Relaxed structures: In2Al2N3P

Biaxial strain was applied to In2Al2N3P in the (001) plane. Positive strain is tensile. Indices refer to the conventional cell of the ordered crystal (Pmm2). The atoms and the rest of the lattice relaxed, so that the only stress is the imposed one.

In2Al2N3P (Pmm2), +0.75% biaxial strain in the (001) plane, relaxed in r2SCAN (VASP):
{"group": "Pmm2", "cell": {"a": 3.451, "b": 3.561, "c": 9.749}, "sites": [["Al", "1a", 0, 0, 0.5119], ["Al", "1a", 0, 0, 0.963], ["In", "1d", 0.5, 0.5, 0.2908], ["In", "1d", 0.5, 0.5, 0.7346], ["N", "1b", 0, 0.5, 0.6011], ["N", "1c", 0.5, 0, 0.4212], ["N", "1c", 0.5, 0, 0.8663], ["P", "1b", 0, 0.5, 0.1109]]}

In2Al2N3P (Pmm2), +0.75% biaxial strain in the (001) plane, relaxed in PBEsol (VASP):
{"group": "Pmm2", "cell": {"a": 3.439, "b": 3.558, "c": 9.751}, "sites": [["Al", "1a", 0, 0, 0.5124], ["Al", "1a", 0, 0, 0.9619], ["In", "1d", 0.5, 0.5, 0.2921], ["In", "1d", 0.5, 0.5, 0.7347], ["N", "1b", 0, 0.5, 0.6013], ["N", "1c", 0.5, 0, 0.4209], ["N", "1c", 0.5, 0, 0.8656], ["P", "1b", 0, 0.5, 0.1112]]}

In2Al2N3P (Pmm2), +1.5% biaxial strain in the (001) plane, relaxed in r2SCAN (VASP):
{"group": "Pmm2", "cell": {"a": 3.476, "b": 3.587, "c": 9.645}, "sites": [["Al", "1a", 0, 0, 0.5121], ["Al", "1a", 0, 0, 0.9627], ["In", "1d", 0.5, 0.5, 0.2914], ["In", "1d", 0.5, 0.5, 0.7342], ["N", "1b", 0, 0.5, 0.6006], ["N", "1c", 0.5, 0, 0.4221], ["N", "1c", 0.5, 0, 0.8659], ["P", "1b", 0, 0.5, 0.1109]]}

In2Al2N3P (Pmm2), +1.5% biaxial strain in the (001) plane, relaxed in PBEsol (VASP):
{"group": "Pmm2", "cell": {"a": 3.465, "b": 3.585, "c": 9.648}, "sites": [["Al", "1a", 0, 0, 0.5126], ["Al", "1a", 0, 0, 0.9614], ["In", "1d", 0.5, 0.5, 0.2928], ["In", "1d", 0.5, 0.5, 0.7342], ["N", "1b", 0, 0.5, 0.6007], ["N", "1c", 0.5, 0, 0.4219], ["N", "1c", 0.5, 0, 0.8652], ["P", "1b", 0, 0.5, 0.1112]]}

In2Al2N3P (Pmm2), +2.25% biaxial strain in the (001) plane, relaxed in r2SCAN (VASP):
{"group": "Pmm2", "cell": {"a": 3.502, "b": 3.614, "c": 9.541}, "sites": [["Al", "1a", 0, 0, 0.5122], ["Al", "1a", 0, 0, 0.9623], ["In", "1d", 0.5, 0.5, 0.2922], ["In", "1d", 0.5, 0.5, 0.7337], ["N", "1b", 0, 0.5, 0.6001], ["N", "1c", 0.5, 0, 0.4231], ["N", "1c", 0.5, 0, 0.8655], ["P", "1b", 0, 0.5, 0.1109]]}

In2Al2N3P (Pmm2), +2.25% biaxial strain in the (001) plane, relaxed in PBEsol (VASP):
{"group": "Pmm2", "cell": {"a": 3.491, "b": 3.611, "c": 9.542}, "sites": [["Al", "1a", 0, 0, 0.5127], ["Al", "1a", 0, 0, 0.961], ["In", "1d", 0.5, 0.5, 0.2936], ["In", "1d", 0.5, 0.5, 0.7338], ["N", "1b", 0, 0.5, 0.6002], ["N", "1c", 0.5, 0, 0.4229], ["N", "1c", 0.5, 0, 0.8648], ["P", "1b", 0, 0.5, 0.1111]]}

In2Al2N3P (Pmm2), +2.25% biaxial strain in the (001) plane, other dimensions held, relaxed in r2SCAN (VASP):
{"group": "Pmm2", "cell": {"a": 3.502, "b": 3.614, "c": 9.849}, "sites": [["Al", "1a", 0, 0, 0.5118], ["Al", "1a", 0, 0, 0.9632], ["In", "1d", 0.5, 0.5, 0.2907], ["In", "1d", 0.5, 0.5, 0.7344], ["N", "1b", 0, 0.5, 0.6015], ["N", "1c", 0.5, 0, 0.4212], ["N", "1c", 0.5, 0, 0.8662], ["P", "1b", 0, 0.5, 0.111]]}

In2Al2N3P (Pmm2), +2.25% biaxial strain in the (001) plane, other dimensions held, relaxed in PBEsol (VASP):
{"group": "Pmm2", "cell": {"a": 3.491, "b": 3.611, "c": 9.852}, "sites": [["Al", "1a", 0, 0, 0.5123], ["Al", "1a", 0, 0, 0.962], ["In", "1d", 0.5, 0.5, 0.292], ["In", "1d", 0.5, 0.5, 0.7344], ["N", "1b", 0, 0.5, 0.6017], ["N", "1c", 0.5, 0, 0.421], ["N", "1c", 0.5, 0, 0.8654], ["P", "1b", 0, 0.5, 0.1113]]}
